Relaxed structures: CaSc2SiN4

One point defect at a time was put into CaSc2SiN4: N vacancy (next to 4 Sc); Ca vacancy; Sc vacancy. The perfect cell has 48 atoms. Its lattice was held, and the atoms relaxed.

CaSc2SiN4 (Cmcm), relaxed in r2SCAN:
{"group": "Cmcm", "cell": {"a": 3.125, "b": 11.001, "c": 11.001}, "sites": [["Ca", "4c", 0, 0.0988, 0.25], ["N", "4a", 0, 0, 0], ["N", "4c", 0, 0.4155, 0.25], ["N", "8f", 0, 0.2588, 0.6219], ["Sc", "8f", 0, 0.3694, 0.0365], ["Si", "4c", 0, 0.172, 0.75]]}

CaSc2SiN4 (Cmcm), relaxed in PBEsol:
{"group": "Cmcm", "cell": {"a": 3.112, "b": 10.94, "c": 10.942}, "sites": [["Ca", "4c", 0, 0.1006, 0.25], ["N", "4a", 0, 0, 0], ["N", "4c", 0, 0.4182, 0.25], ["N", "8f", 0, 0.2587, 0.6214], ["Sc", "8f", 0, 0.3693, 0.0364], ["Si", "4c", 0, 0.1699, 0.75]]}

A neutral N vacancy (next to 4 Sc) in CaSc2SiN4 (Cmcm), 48-atom cell, relaxed in r2SCAN:
{"group": "C2/m", "cell": {"a": 11.001, "b": 9.376, "c": 11.001, "beta": 90.0}, "sites": [["Ca", "4i", 0.0976, 0, 0.2651], ["Ca", "8j", 0.0978, 0.3331, 0.2493], ["N", "2c", 0, 0, 0.5], ["N", "4g", 0, 0.3315, 0], ["N", "4h", 0, 0.3333, 0.5], ["N", "4i", 0.0859, 0.5, 0.7506], ["N", "4i", 0.2398, 0.5, 0.376], ["N", "4i", 0.2434, 0.5, 0.1194], ["N", "8j", 0.0853, 0.1671, 0.7504], ["N", "8j", 0.2397, 0.1663, 0.378], ["N", "8j", 0.2408, 0.1676, 0.1211], ["Sc", "4i", 0.1303, 0.5, 0.9624], ["Sc", "4i", 0.1305, 0.5, 0.535], ["Sc", "8j", 0.1307, 0.1674, 0.538], ["Sc", "8j", 0.1348, 0.1726, 0.9612], ["Si", "4i", 0.1721, 0, 0.7511], ["Si", "8j", 0.1728, 0.3342, 0.7494]]}

A neutral N vacancy (next to 4 Sc) in CaSc2SiN4 (Cmcm), 48-atom cell, relaxed in PBEsol:
{"group": "C2/m", "cell": {"a": 10.94, "b": 9.336, "c": 10.942, "beta": 90.0}, "sites": [["Ca", "4i", 0.0991, 0, 0.2648], ["Ca", "8j", 0.0994, 0.3332, 0.2492], ["N", "2c", 0, 0, 0.5], ["N", "4g", 0, 0.3316, 0], ["N", "4h", 0, 0.3333, 0.5], ["N", "4i", 0.0833, 0.5, 0.7506], ["N", "4i", 0.2399, 0.5, 0.3766], ["N", "4i", 0.2433, 0.5, 0.1189], ["N", "8j", 0.0828, 0.1671, 0.7505], ["N", "8j", 0.2397, 0.1664, 0.3784], ["N", "8j", 0.2409, 0.1677, 0.1205], ["Sc", "4i", 0.1303, 0.5, 0.9625], ["Sc", "4i", 0.1306, 0.5, 0.5351], ["Sc", "8j", 0.1307, 0.1674, 0.538], ["Sc", "8j", 0.1348, 0.1728, 0.9611], ["Si", "4i", 0.1701, 0, 0.7511], ["Si", "8j", 0.1707, 0.3342, 0.7493]]}

A neutral Ca vacancy in CaSc2SiN4 (Cmcm), 48-atom cell, relaxed in r2SCAN:
{"group": "Amm2", "cell": {"a": 11.001, "b": 9.376, "c": 11.001}, "sites": [["Ca", "2a", 0, 0, 0.4284], ["Ca", "4d", 0, 0.1672, 0.931], ["Ca", "4e", 0.5, 0.1874, 0.7389], ["N", "2a", 0, 0, 0.7487], ["N", "2b", 0.5, 0, 0.9217], ["N", "4c", 0.1277, 0, 0.0735], ["N", "4c", 0.2325, 0, 0.3387], ["N", "4c", 0.37, 0, 0.5891], ["N", "4d", 0, 0.1674, 0.2473], ["N", "4e", 0.5, 0.171, 0.4255], ["N", "8f", 0.1284, 0.1672, 0.5752], ["N", "8f", 0.2493, 0.1674, 0.832], ["N", "8f", 0.3662, 0.1679, 0.0883], ["Sc", "4c", 0.2145, 0, 0.7008], ["Sc", "4c", 0.2883, 0, 0.9639], ["Sc", "8f", 0.2127, 0.1653, 0.2021], ["Sc", "8f", 0.2882, 0.1663, 0.4634], ["Si", "2a", 0, 0, 0.161], ["Si", "2b", 0.5, 0, 0.5017], ["Si", "4d", 0, 0.1663, 0.6613], ["Si", "4e", 0.5, 0.1629, 0.0106]]}

A neutral Ca vacancy in CaSc2SiN4 (Cmcm), 48-atom cell, relaxed in PBEsol:
{"group": "Amm2", "cell": {"a": 10.942, "b": 9.336, "c": 10.94}, "sites": [["Ca", "2a", 0, 0, 0.4301], ["Ca", "4d", 0, 0.1671, 0.9327], ["Ca", "4e", 0.5, 0.1867, 0.7371], ["N", "2a", 0, 0, 0.7514], ["N", "2b", 0.5, 0, 0.9188], ["N", "4c", 0.1281, 0, 0.0736], ["N", "4c", 0.2322, 0, 0.3388], ["N", "4c", 0.3697, 0, 0.5889], ["N", "4d", 0, 0.1675, 0.2501], ["N", "4e", 0.5, 0.1712, 0.4227], ["N", "8f", 0.1289, 0.1671, 0.5753], ["N", "8f", 0.249, 0.1674, 0.832], ["N", "8f", 0.3656, 0.1679, 0.0881], ["Sc", "4c", 0.2145, 0, 0.7007], ["Sc", "4c", 0.2881, 0, 0.964], ["Sc", "8f", 0.2125, 0.1654, 0.202], ["Sc", "8f", 0.288, 0.1663, 0.4634], ["Si", "2a", 0, 0, 0.1633], ["Si", "2b", 0.5, 0, 0.4992], ["Si", "4d", 0, 0.1662, 0.6634], ["Si", "4e", 0.5, 0.1629, 0.0086]]}

A neutral Sc vacancy in CaSc2SiN4 (Cmcm), 48-atom cell, spin-polarized, relaxed in r2SCAN:
47
Lattice="4.6879 -5.5006 0 -4.6879 -5.5006 0 0 0 -11.0014" pbc="T T T"
N 1.563 -5.495 -10.981
Sc -0.009 -6.95 -10.582
Sc 3.135 -6.95 -10.582
N 1.563 -8.367 -9.655
N -1.471 -8.42 -9.607
N -0.092 -2.92 -9.607
Si -1.606 -7.375 -8.285
Si 1.563 -7.379 -8.254
N -0.001 -6.418 -8.27
N 3.126 -6.418 -8.27
Ca 1.563 -4.415 -8.306
Si 0.043 -1.875 -8.285
Ca -0.005 -9.919 -8.175
N -3.125 -6.415 -8.209
Ca -1.557 -4.418 -8.175
N -1.569 -8.309 -6.836
N 1.563 -8.321 -6.835
N 0.006 -2.808 -6.836
Sc -3.125 -6.92 -5.902
Sc -0.012 -6.924 -5.914
Sc 3.138 -6.924 -5.914
N 0.001 -10.955 -5.575
N -1.563 -5.455 -5.575
N 1.563 -5.502 -5.491
Sc -3.125 -4.046 -5.101
Sc 0 -4.045 -5.113
Sc 3.126 -4.045 -5.113
N 0.004 -8.155 -4.151
N -1.567 -2.654 -4.151
N 1.563 -2.667 -4.18
Si -0.004 -9.136 -2.753
Ca 1.563 -6.607 -2.82
N -0.014 -4.605 -2.789
N 3.139 -4.605 -2.789
Si 1.563 -3.657 -2.793
Si -1.559 -3.635 -2.753
N -3.125 -4.592 -2.739
Ca -1.584 -6.615 -2.581
Ca 0.022 -1.115 -2.581
N 1.563 -2.728 -1.38
N -0.002 -8.189 -1.327
N -1.56 -2.689 -1.327
Sc -3.125 -4.144 -0.375
Sc 0.08 -3.951 -0.408
Sc 3.046 -3.951 -0.408
N -1.449 -5.454 -0.092
N 4.574 -5.454 -0.092

A neutral Sc vacancy in CaSc2SiN4 (Cmcm), 48-atom cell, spin-polarized, relaxed in PBEsol (doubtful):
47
Lattice="4.668 -5.4698 0 -4.668 -5.4698 0 0 0 -10.9418" pbc="T T T"
N 1.556 -5.457 -10.898
Sc -0.029 -6.905 -10.529
Sc 3.141 -6.905 -10.529
N 1.556 -8.338 -9.604
N -1.451 -8.388 -9.549
N -0.104 -2.918 -9.549
Ca 1.556 -4.385 -8.296
Si -1.603 -7.316 -8.242
Si 1.556 -7.322 -8.216
N -0.002 -6.36 -8.222
N 3.114 -6.36 -8.222
Si 0.047 -1.846 -8.242
Ca -0.006 -9.857 -8.117
N -3.112 -6.355 -8.143
Ca -1.549 -4.387 -8.117
N -1.559 -8.259 -6.787
N 1.556 -8.268 -6.786
N 0.003 -2.789 -6.787
Sc -3.112 -6.876 -5.878
Sc -0.012 -6.886 -5.887
Sc 3.124 -6.886 -5.887
N 0 -10.886 -5.557
N -1.556 -5.416 -5.557
N 1.556 -5.474 -5.456
Sc -3.112 -4.017 -5.067
Sc 0 -4.017 -5.081
Sc 3.112 -4.017 -5.081
N 1.556 -2.657 -4.181
N 0.009 -8.115 -4.142
N -1.565 -2.646 -4.142
Ca 1.556 -6.577 -2.799
N -0.009 -4.596 -2.788
N 3.121 -4.596 -2.788
Si 1.556 -3.647 -2.785
Si -0.005 -9.099 -2.731
N -3.112 -4.589 -2.717
Si -1.551 -3.629 -2.731
Ca -1.574 -6.57 -2.516
Ca 0.018 -1.1 -2.516
N 1.556 -2.701 -1.379
N -0.003 -8.116 -1.326
N -1.553 -2.646 -1.326
Sc -3.112 -4.209 -0.351
Sc 0.054 -3.947 -0.408
Sc 3.058 -3.947 -0.408
N -1.412 -5.422 -0.134
N 4.524 -5.422 -0.134
